Relaxed structures: Rh5Ge7

In Rh5Ge7, one Ge atom in 21 (site 1 of 3) was replaced by Si, As or Pb. All runs used one cell of 36 atoms, in which the atoms and the lattice relaxed.

Rh5Ge7 (I4mm), relaxed in r2SCAN:
{"group": "I4mm", "cell": {"a": 8.004, "c": 6.069}, "sites": [["Ge", "2a", 0, 0, 0.6101], ["Ge", "4b", 0, 0.5, 0.0951], ["Ge", "8c", 0.2144, 0.2144, 0.0148], ["Rh", "2a", 0, 0, 0.0004], ["Rh", "8d", 0, 0.2487, 0.3435]]}

Rh5Ge7 (I4mm), relaxed in PBEsol:
{"group": "I4mm", "cell": {"a": 7.98, "c": 6.035}, "sites": [["Ge", "2a", 0, 0, 0.6116], ["Ge", "4b", 0, 0.5, 0.0954], ["Ge", "8c", 0.2149, 0.2149, 0.0143], ["Rh", "2a", 0, 0, 0.0031], ["Rh", "8d", 0, 0.2473, 0.3428]]}

Rh5Ge7 (I4mm), relaxed in HSE06:
{"group": "I4mm", "cell": {"a": 7.962, "c": 6.043}, "sites": [["Ge", "2a", 0, 0, 0.389], ["Ge", "4b", 0, 0.5, 0.403], ["Ge", "8c", 0.2139, 0.2139, 0.9875], ["Rh", "2a", 0, 0, 0.9978], ["Rh", "8d", 0, 0.2499, 0.6557]]}

Si substituting for Ge (site 1 of 3) in Rh5Ge7 (I4mm), 1 in 21, relaxed in r2SCAN:
{"group": "I4mm", "cell": {"a": 8.011, "c": 18.1}, "sites": [["Ge", "2a", 0, 0, 0.463], ["Ge", "2a", 0, 0, 0.797], ["Ge", "4b", 0, 0.5, 0.1345], ["Ge", "4b", 0, 0.5, 0.3014], ["Ge", "4b", 0, 0.5, 0.4682], ["Ge", "8c", 0.2135, 0.2135, 0.9961], ["Ge", "8c", 0.2144, 0.2144, 0.3281], ["Ge", "8c", 0.2144, 0.2144, 0.6615], ["Rh", "2a", 0, 0, 0.0043], ["Rh", "2a", 0, 0, 0.3326], ["Rh", "2a", 0, 0, 0.6667], ["Rh", "8d", 0, 0.2466, 0.2169], ["Rh", "8d", 0, 0.2482, 0.886], ["Rh", "8d", 0, 0.2484, 0.5519], ["Si", "2a", 0, 0, 0.1321]]}

Si substituting for Ge (site 1 of 3) in Rh5Ge7 (I4mm), 1 in 21, relaxed in PBEsol:
{"group": "I4mm", "cell": {"a": 7.988, "c": 18.0}, "sites": [["Ge", "2a", 0, 0, 0.4625], ["Ge", "2a", 0, 0, 0.7966], ["Ge", "4b", 0, 0.5, 0.1343], ["Ge", "4b", 0, 0.5, 0.3012], ["Ge", "4b", 0, 0.5, 0.4681], ["Ge", "8c", 0.2139, 0.2139, 0.9963], ["Ge", "8c", 0.2147, 0.2147, 0.6617], ["Ge", "8c", 0.2148, 0.2148, 0.3284], ["Rh", "2a", 0, 0, 0.0032], ["Rh", "2a", 0, 0, 0.3316], ["Rh", "2a", 0, 0, 0.6658], ["Rh", "8d", 0, 0.2454, 0.2173], ["Rh", "8d", 0, 0.2468, 0.8862], ["Rh", "8d", 0, 0.2469, 0.552], ["Si", "2a", 0, 0, 0.1316]]}

Si substituting for Ge (site 1 of 3) in Rh5Ge7 (I4mm), 1 in 21, relaxed in HSE06:
{"group": "I4mm", "cell": {"a": 7.97, "c": 18.024}, "sites": [["Ge", "2a", 0, 0, 0.4628], ["Ge", "2a", 0, 0, 0.7966], ["Ge", "4b", 0, 0.5, 0.134], ["Ge", "4b", 0, 0.5, 0.3006], ["Ge", "4b", 0, 0.5, 0.4676], ["Ge", "8c", 0.213, 0.213, 0.9969], ["Ge", "8c", 0.2137, 0.2137, 0.3289], ["Ge", "8c", 0.2139, 0.2139, 0.6622], ["Rh", "2a", 0, 0, 0.0036], ["Rh", "2a", 0, 0, 0.332], ["Rh", "2a", 0, 0, 0.6659], ["Rh", "8d", 0, 0.2477, 0.2167], ["Rh", "8d", 0, 0.2493, 0.8857], ["Rh", "8d", 0, 0.2495, 0.5518], ["Si", "2a", 0, 0, 0.1317]]}

As substituting for Ge (site 1 of 3) in Rh5Ge7 (I4mm), 1 in 21, relaxed in r2SCAN:
{"group": "I4mm", "cell": {"a": 8.007, "c": 18.208}, "sites": [["As", "2a", 0, 0, 0.1323], ["Ge", "2a", 0, 0, 0.4631], ["Ge", "2a", 0, 0, 0.797], ["Ge", "4b", 0, 0.5, 0.1345], ["Ge", "4b", 0, 0.5, 0.3017], ["Ge", "4b", 0, 0.5, 0.4683], ["Ge", "8c", 0.2133, 0.2133, 0.6617], ["Ge", "8c", 0.2144, 0.2144, 0.3283], ["Ge", "8c", 0.2152, 0.2152, 0.9941], ["Rh", "2a", 0, 0, 0.0026], ["Rh", "2a", 0, 0, 0.3331], ["Rh", "2a", 0, 0, 0.6669], ["Rh", "8d", 0, 0.2482, 0.2183], ["Rh", "8d", 0, 0.2483, 0.5522], ["Rh", "8d", 0, 0.2484, 0.8859]]}

As substituting for Ge (site 1 of 3) in Rh5Ge7 (I4mm), 1 in 21, relaxed in PBEsol:
{"group": "I4mm", "cell": {"a": 7.983, "c": 18.11}, "sites": [["As", "2a", 0, 0, 0.1318], ["Ge", "2a", 0, 0, 0.4625], ["Ge", "2a", 0, 0, 0.7964], ["Ge", "4b", 0, 0.5, 0.1345], ["Ge", "4b", 0, 0.5, 0.3017], ["Ge", "4b", 0, 0.5, 0.4682], ["Ge", "8c", 0.2139, 0.2139, 0.6618], ["Ge", "8c", 0.2149, 0.2149, 0.3284], ["Ge", "8c", 0.2156, 0.2156, 0.9943], ["Rh", "2a", 0, 0, 0.0018], ["Rh", "2a", 0, 0, 0.3322], ["Rh", "2a", 0, 0, 0.666], ["Rh", "8d", 0, 0.2467, 0.2185], ["Rh", "8d", 0, 0.2469, 0.8862], ["Rh", "8d", 0, 0.247, 0.5524]]}

As substituting for Ge (site 1 of 3) in Rh5Ge7 (I4mm), 1 in 21, relaxed in HSE06:
{"group": "I4mm", "cell": {"a": 7.97, "c": 18.118}, "sites": [["As", "2a", 0, 0, 0.1322], ["Ge", "2a", 0, 0, 0.4628], ["Ge", "2a", 0, 0, 0.7967], ["Ge", "4b", 0, 0.5, 0.134], ["Ge", "4b", 0, 0.5, 0.3011], ["Ge", "4b", 0, 0.5, 0.4678], ["Ge", "8c", 0.2129, 0.2129, 0.6623], ["Ge", "8c", 0.214, 0.214, 0.3291], ["Ge", "8c", 0.2147, 0.2147, 0.9947], ["Rh", "2a", 0, 0, 0.0021], ["Rh", "2a", 0, 0, 0.3323], ["Rh", "2a", 0, 0, 0.6664], ["Rh", "8d", 0, 0.2489, 0.2179], ["Rh", "8d", 0, 0.2491, 0.8857], ["Rh", "8d", 0, 0.2492, 0.5521]]}

Pb substituting for Ge (site 1 of 3) in Rh5Ge7 (I4mm), 1 in 21, relaxed in r2SCAN:
{"group": "I4mm", "cell": {"a": 7.996, "c": 18.523}, "sites": [["Ge", "2a", 0, 0, 0.4641], ["Ge", "2a", 0, 0, 0.7958], ["Ge", "4b", 0, 0.5, 0.1363], ["Ge", "4b", 0, 0.5, 0.3032], ["Ge", "4b", 0, 0.5, 0.4687], ["Ge", "8c", 0.2142, 0.2142, 0.6625], ["Ge", "8c", 0.2145, 0.2145, 0.3291], ["Ge", "8c", 0.2171, 0.2171, 0.9921], ["Pb", "2a", 0, 0, 0.1245], ["Rh", "2a", 0, 0, 0.3349], ["Rh", "2a", 0, 0, 0.6663], ["Rh", "2a", 0, 0, 0.9883], ["Rh", "8d", 0, 0.2498, 0.5528], ["Rh", "8d", 0, 0.2503, 0.8839], ["Rh", "8d", 0, 0.2543, 0.2235]]}

Pb substituting for Ge (site 1 of 3) in Rh5Ge7 (I4mm), 1 in 21, relaxed in PBEsol:
{"group": "I4mm", "cell": {"a": 7.97, "c": 18.421}, "sites": [["Ge", "2a", 0, 0, 0.4638], ["Ge", "2a", 0, 0, 0.7952], ["Ge", "4b", 0, 0.5, 0.1363], ["Ge", "4b", 0, 0.5, 0.303], ["Ge", "4b", 0, 0.5, 0.4686], ["Ge", "8c", 0.2147, 0.2147, 0.6626], ["Ge", "8c", 0.2148, 0.2148, 0.3293], ["Ge", "8c", 0.2176, 0.2176, 0.9922], ["Pb", "2a", 0, 0, 0.1239], ["Rh", "2a", 0, 0, 0.3341], ["Rh", "2a", 0, 0, 0.6655], ["Rh", "2a", 0, 0, 0.9876], ["Rh", "8d", 0, 0.2484, 0.5533], ["Rh", "8d", 0, 0.249, 0.884], ["Rh", "8d", 0, 0.2523, 0.2235]]}

Pb substituting for Ge (site 1 of 3) in Rh5Ge7 (I4mm), 1 in 21, relaxed in HSE06:
{"group": "I4mm", "cell": {"a": 7.955, "c": 18.445}, "sites": [["Ge", "2a", 0, 0, 0.4637], ["Ge", "2a", 0, 0, 0.7956], ["Ge", "4b", 0, 0.5, 0.1357], ["Ge", "4b", 0, 0.5, 0.3029], ["Ge", "4b", 0, 0.5, 0.468], ["Ge", "8c", 0.2136, 0.2136, 0.6631], ["Ge", "8c", 0.2142, 0.2142, 0.3297], ["Ge", "8c", 0.2162, 0.2162, 0.9929], ["Pb", "2a", 0, 0, 0.1246], ["Rh", "2a", 0, 0, 0.3341], ["Rh", "2a", 0, 0, 0.6658], ["Rh", "2a", 0, 0, 0.9883], ["Rh", "8d", 0, 0.2508, 0.5523], ["Rh", "8d", 0, 0.2512, 0.8839], ["Rh", "8d", 0, 0.2549, 0.2232]]}
